Relaxed structures: Cu

In pure Cu, every Cu atom was replaced by Ni, Pd, Ag or Pt. Each began in the structure of Cu, and the atoms and the lattice relaxed within its symmetry.

Cu (Fm-3m), relaxed in WC (GPAW):
{"group": "Fm-3m", "cell": {"a": 3.583}, "sites": [["Cu", "4a", 0, 0, 0]]}
